Relaxed structures: CdHg2S2Se

One point defect at a time was put into CdHg2S2Se: S vacancy; Hg interstitial; Cu interstitial. The perfect cell has 24 atoms. Its lattice was held, and the atoms relaxed.

CdHg2S2Se (C2), relaxed in r2SCAN+D3(BJ):
{"group": "C2", "cell": {"a": 7.011, "b": 4.286, "c": 9.722, "beta": 94.87}, "sites": [["Cd", "2b", 0, 0.6337, 0.5], ["Hg", "4c", 0.1492, 0.1461, 0.1753], ["S", "4c", 0.2377, 0.2783, 0.6528], ["Se", "2a", 0, 0.5175, 0]]}

CdHg2S2Se (C2), relaxed in rVV10:
{"group": "C2", "cell": {"a": 7.145, "b": 4.347, "c": 9.835, "beta": 94.19}, "sites": [["Cd", "2b", 0, 0.6287, 0.5], ["Hg", "4c", 0.1518, 0.1493, 0.1753], ["S", "4c", 0.2366, 0.2736, 0.6533], ["Se", "2a", 0, 0.5255, 0]]}

A neutral S vacancy in CdHg2S2Se (C2), 24-atom cell, relaxed in r2SCAN+D3(BJ):
23
Lattice="7.004 4.2858 0.3097 -7.004 4.2858 -0.3097 0.3968 -4.2858 9.714" pbc="T T T"
Se 3.341 4.43 0.413
Hg -0.878 3.686 1.618
Hg 2.526 1.658 1.75
Hg 6.056 3.572 1.811
Hg -4.259 1.984 2.171
S -1.719 5.229 3.209
S -1.54 0.736 3.272
S 1.77 3.083 3.481
Cd -3.493 3.51 4.326
Cd 0.225 1.477 4.885
Cd 3.74 3.617 4.975
Cd -0.226 5.316 5.251
S -4.92 0.998 5.937
S -1.503 3.056 6.013
S 2.191 0.75 6.239
S -1.474 -1.263 6.348
Hg 1.484 -0.679 8.015
Hg -2.024 1.812 8.002
Hg 1.558 3.773 8.031
Hg 4.701 1.618 8.403
Se -3.09 0.092 9.499
Se 0.485 2.076 9.519
Se 0.41 -2.213 9.671

A neutral S vacancy in CdHg2S2Se (C2), 24-atom cell, relaxed in rVV10:
23
Lattice="7.1401 4.347 0.2713 -7.1401 4.347 -0.2713 0.3461 -4.347 9.8286" pbc="T T T"
Se 3.402 4.456 0.339
Hg -0.925 3.708 1.641
Hg 2.558 1.66 1.752
Hg 6.127 3.636 1.799
Hg -4.49 2.053 2.224
S -1.648 0.803 3.301
S -1.783 5.304 3.252
S 1.774 3.137 3.496
Cd -3.564 3.583 4.44
Cd 0.187 1.485 4.92
Cd 3.772 3.682 5.009
Cd -0.235 5.435 5.294
S -5.048 1.02 6.054
S -1.532 3.112 6.106
S 2.191 0.781 6.295
S -1.518 -1.245 6.411
Hg 1.518 -0.689 8.137
Hg -2.084 1.828 8.131
Hg 1.559 3.797 8.136
Hg 4.779 1.631 8.441
Se -3.184 0.049 9.644
Se 0.478 2.072 9.696
Se 0.356 -2.29 9.779

A neutral Hg interstitial in CdHg2S2Se (C2), 24-atom cell, relaxed in r2SCAN+D3(BJ):
25
Lattice="7.004 4.2858 0.3097 -7.004 4.2858 -0.3097 0.3968 -4.2858 9.714" pbc="T T T"
Se -3.421 4.149 -0.143
Se 0.104 6.333 0.152
Se 0.094 1.744 0.259
Se 3.941 4.202 0.556
Hg -0.939 3.516 1.654
Hg 2.636 1.501 1.841
Hg 2.895 5.861 2.121
Hg 6.461 3.736 2.244
S 1.724 3.295 3.174
S -1.656 5.165 3.222
S -5.114 3.149 3.268
S -1.667 0.813 3.605
Cd 0.308 5.643 4.734
Cd 0.277 1.843 4.826
Cd -3.26 3.92 4.853
Cd 3.491 3.657 5.057
S -1.482 -1.549 6.159
S -4.919 0.99 6.192
S 2.387 1.541 6.156
S -1.396 3.171 6.412
Hg 0.379 -0.441 7.207
Hg -2.103 1.529 7.977
Hg 1.469 3.587 8.126
Hg 5.415 1.353 8.444
Hg 2.242 -0.24 8.915

A neutral Hg interstitial in CdHg2S2Se (C2), 24-atom cell, relaxed in rVV10:
25
Lattice="7.1401 4.347 0.2713 -7.1401 4.347 -0.2713 0.3461 -4.347 9.8286" pbc="T T T"
Se -3.452 4.194 -0.117
Se 0.15 6.354 0.18
Se 0.062 1.695 0.28
Se 4.027 4.289 0.47
Hg -0.984 3.524 1.709
Hg 2.692 1.478 1.898
Hg 2.824 5.955 2.027
Hg 6.484 3.689 2.263
S 1.778 3.362 3.196
S -5.223 3.211 3.34
S -1.67 5.243 3.296
S -1.737 0.878 3.613
Cd 0.268 1.887 4.835
Cd 0.315 5.764 4.846
Cd -3.338 3.981 4.938
Cd 3.53 3.778 5.114
S -1.522 -1.489 6.175
S 2.41 1.572 6.224
S -5.017 1.034 6.351
S -1.417 3.24 6.486
Hg 0.361 -0.208 7.238
Hg -2.142 1.576 8.106
Hg 1.484 3.624 8.254
Hg 5.344 1.449 8.421
Hg 2.151 -0.635 9.108

A neutral Cu interstitial in CdHg2S2Se (C2), 24-atom cell, relaxed in r2SCAN+D3(BJ):
25
Lattice="7.004 4.2858 0.3097 -7.004 4.2858 -0.3097 0.3968 -4.2858 9.714" pbc="T T T"
Se -3.604 4.21 -0.086
Se -0.006 2.116 0.116
Se 3.311 3.99 0.365
Hg -1.027 3.737 1.739
Hg 2.538 1.641 1.915
Hg 2.301 5.732 1.853
Hg 5.921 3.684 1.956
S -1.843 1.117 3.146
S -5.339 3.128 3.126
S -1.846 5.325 3.316
S 1.547 3.126 3.585
Cd -3.381 3.645 4.65
Cd -0.05 1.596 4.927
Cd 3.504 4.072 4.872
Cd 0.032 5.975 4.909
S -1.493 -0.888 6.15
S -5.066 1.129 6.185
S -1.546 3.151 6.331
S 1.99 0.913 6.397
Cu 3.765 2.113 6.685
Hg -2.218 1.515 7.958
Hg 1.343 3.74 8.104
Hg 1.525 -0.602 8.206
Hg 5.078 1.676 8.811
Se 0.312 2.095 9.692

A neutral Cu interstitial in CdHg2S2Se (C2), 24-atom cell, relaxed in rVV10:
25
Lattice="7.1401 4.347 0.2713 -7.1401 4.347 -0.2713 0.3461 -4.347 9.8286" pbc="T T T"
Se -3.65 4.231 -0.084
Se -0.018 2.033 0.143
Se 3.442 4.127 0.278
Hg -1.108 3.779 1.735
Hg 2.332 5.86 1.816
Hg 2.544 1.55 1.959
Hg 6.037 3.694 2.018
S -5.488 3.221 3.168
S -1.884 1.15 3.309
S -1.929 5.417 3.38
S 1.609 3.266 3.499
Cd -3.48 3.669 4.728
Cd 3.528 4.209 4.943
Cd -0.026 1.855 4.958
Cd 0.002 6.1 4.953
S -5.199 1.197 6.288
S -1.647 -1.045 6.397
S 1.904 0.874 6.404
S -1.6 3.287 6.462
Cu 3.652 2.13 6.678
Hg -2.231 1.546 8.087
Hg 1.371 3.779 8.224
Hg 1.505 -0.61 8.368
Hg 5.253 1.551 8.741
Se 0.254 2.038 9.808
